Computed properties of TaRu2Ni3Al4 (P4mm)

TaRu2Ni3Al4 was derived from TiRu2Ni3Al4 (P4mm; itself made from NiAl by substitution) by replacing Ti by Ta.

Method
r2SCAN: meta-GGA DFT (VASP), gave the structure
SevenNet-0: machine-learned potential, relaxed for itself

Computing times, on virtual CPUs of a shared Intel Xeon server
Method | k-points | One run
r2SCAN (VASP) | 11×11×3 | 3.1 min on 6 CPUs
r2SCAN+rVV10 (VASP) | 11×11×3 | 10 min on 2 CPUs
SevenNet-0 | n/a | under 1 s on 1 CPU
One run is the wall time to compute the 10-atom cell from scratch, at fixed geometry with those k-points, plus any analysis of its bands, orbitals and charges, which differs between methods.

The properties listed below are for a state with no moment on Ni. Optical values are for the mean permittivity over polarisations, from direct transitions, broadened by 0.1 eV or more, and lack excitons, local fields and phonons. They have a k-mesh of their own (18×18×6), which can leave them a few per cent off. Free electrons have Gaussian fillings of 0.2 eV here, and an assumed damping of 0.1 eV. In tests on known metals, the reflectance of orange or red light was typically 5 points off, but up to 30 in coloured ones such as copper and gold. In tests on known crystals, the index and extinction at 193 nm were typically 0.1 off, and at times 0.6. The density of states is a broadened average over interpolated bands, and can be 20% or more from the value at the Fermi level itself.

Structure
The crystal is tetragonal (P4mm). Its primitive cell in POSCAR format:
TaRu2Ni3Al4
1.0
2.9839 0 0
0 2.9839 0
0 0 14.5954
Al Ta Ni Ru
4 1 3 2
Direct
0.5 0.5 0.1007
0.5 0.5 0.292
0.5 0.5 0.4867
0.5 0.5 0.9113
0.5 0.5 0.704
0 0 0.009
0 0 0.1925
0 0 0.8199
0 0 0.3878
0 0 0.5961

Properties
Property | r2SCAN | SevenNet-0
Formation energy (eV/atom) | −0.630 | −0.676
Volume per atom (Å³) | 13.00 | 13.26
Reflectance at 589 nm (%) | 45.6 | n/a
Refractive index at 589 nm | 2.93 | n/a
Extinction coefficient at 193 nm | 2.23 | n/a
Bulk modulus (GPa) | n/a | 194
Density of states at E_F (states/eV per atom) | 0.51 | n/a

It has no band gap in r2SCAN, and the states at the Fermi level are mainly Ni d and Ru d.

Stability
At 0 K, SevenNet-0 finds no imaginary vibration in a supercell of 40 atoms.